Relaxed structures: SrLaFeTiO6

A uniaxial stress strained SrLaFeTiO6 along [111]. Positive strain is tensile. The atoms and the rest of the lattice relaxed, so that the only stress is the imposed one.

SrLaFeTiO6 (F-43m), spin-polarized, unstable to distortion according to a learned potential, relaxed in PBEsol (VASP):
{"group": "F-43m", "cell": {"a": 7.639}, "sites": [["Fe", "4a", 0, 0, 0], ["La", "4d", 0.25, 0.25, 0.75], ["O", "24f", 0, 0, 0.2468], ["Sr", "4c", 0.25, 0.25, 0.25], ["Ti", "4b", 0, 0, 0.5]]}

SrLaFeTiO6 (F-43m), -1.5% uniaxial strain along [111], spin-polarized, relaxed in PBEsol (VASP):
{"group": "R3m", "cell": {"a": 5.425, "c": 13.032}, "sites": [["Fe", "3a", 0, 0, 0], ["La", "3a", 0, 0, 0.751], ["O", "9b", 0.0041, 0.502, 0.7488], ["O", "9b", 0.1687, 0.3374, 0.5845], ["Sr", "3a", 0, 0, 0.2494], ["Ti", "3a", 0, 0, 0.4996]]}

SrLaFeTiO6 (F-43m), -0.75% uniaxial strain along [111], spin-polarized, relaxed in PBEsol (VASP):
{"group": "R3m", "cell": {"a": 5.413, "c": 13.132}, "sites": [["Fe", "3a", 0, 0, 0], ["La", "3a", 0, 0, 0.2495], ["O", "9b", 0.0041, 0.5021, 0.7489], ["O", "9b", 0.1687, 0.3375, 0.5844], ["Sr", "3a", 0, 0, 0.7503], ["Ti", "3a", 0, 0, 0.5002]]}

SrLaFeTiO6 (F-43m), +0.75% uniaxial strain along [111], spin-polarized, relaxed in PBEsol (VASP):
{"group": "R3m", "cell": {"a": 5.39, "c": 13.33}, "sites": [["Fe", "3a", 0, 0, 0], ["La", "3a", 0, 0, 0.2505], ["O", "9b", 0.0042, 0.5021, 0.749], ["O", "9b", 0.1688, 0.3376, 0.5843], ["Sr", "3a", 0, 0, 0.7497], ["Ti", "3a", 0, 0, 0.4998]]}

SrLaFeTiO6 (F-43m), +1.5% uniaxial strain along [111], other dimensions held, spin-polarized, relaxed in PBEsol (VASP):
{"group": "R3m", "cell": {"a": 5.401, "c": 13.429}, "sites": [["Fe", "3a", 0, 0, 0], ["La", "3a", 0, 0, 0.251], ["O", "9b", 0.0041, 0.5021, 0.749], ["O", "9b", 0.1688, 0.3375, 0.5843], ["Sr", "3a", 0, 0, 0.7496], ["Ti", "3a", 0, 0, 0.4997]]}
